Ba2La3Ni3Si4 (P-62m)

The starting structure is that of Ba2Eu3Si7 (P-62m), with the Si on one of its sites replaced by Ni, and Eu replaced by La.

VASP relaxed the atoms and the lattice in PBE, with PBE PAW potentials (Si, Ni_pv, Ba_sv_GW, La), a 520 eV cutoff, Gaussian smearing of 0.1 eV and 4×4×6 k-points along the computed cell's own vectors. The spins are collinear and spin–orbit coupling is left out, so no moment has an orbital part. An atom's moment is the part within a sphere round it, so the atoms' moments needn't add up to the cell's.

Computing times, on virtual CPUs of a shared Intel Xeon server
Method | k-points | Work | Runs | Total CPU time
PBE (VASP) | 4×4×6 | 1 cell of 12 atoms, relaxed | 7 | 12 h
A total includes any relaxation, mostly from another method's geometry, and further runs for band edges, spin states, other properties or references, whose cells and meshes can differ.

The PBE formation energy is against the pure elements, each relaxed by the same method, and has no fitted corrections. In a test on known compounds, such values lay typically 0.05 eV per atom from measured enthalpies, and over 0.18 in one case of ten. It doesn't show whether the crystal is stable against other compounds.

The crystal is hexagonal (P-62m). Its 12-atom cell in extended XYZ format, in Å:
12
Lattice="8.9367 0 0 -4.4684 7.7395 0 0 0 4.3307" pbc="T T T"
Si 0 0 0
Si -1.239 2.146 0
Si 3.229 5.593 0
Si 2.478 0 0
Ni -1.653 2.862 2.165
Ni 2.816 4.877 2.165
Ni 3.305 0 2.165
Ba 0 5.16 0
Ba 4.468 2.58 0
La -3.334 5.775 2.165
La 1.134 1.965 2.165
La 6.668 0 2.165

Spin moments in μB, in the same order of atoms:
PBE: 0.00 0.00 0.00 0.00 0.00 0.00 0.00 0.00 0.00 0.00 0.00 0.00

Net spin moment of the 12-atom cell: PBE gives 0.00 μB
Formation energy: PBE gives −0.477 eV/atom
Volume: PBE gives 24.96 Å³ per atom

In PBE the state given has no atom with a moment of 0.1 μB or more, and no gap or one of under 0.1 eV. Its spins started with sizes of 1.5 μB on Ni. The crystal was first relaxed from a start with parallel spins, and two other patterns of signs were then tried at that geometry. Both ended with much the same moments as the first. An order that wasn't tried may lie lower. The relaxation kept the symmetry of the atoms and their starting spins. Any distortions of under 0.02 Å were then averaged out.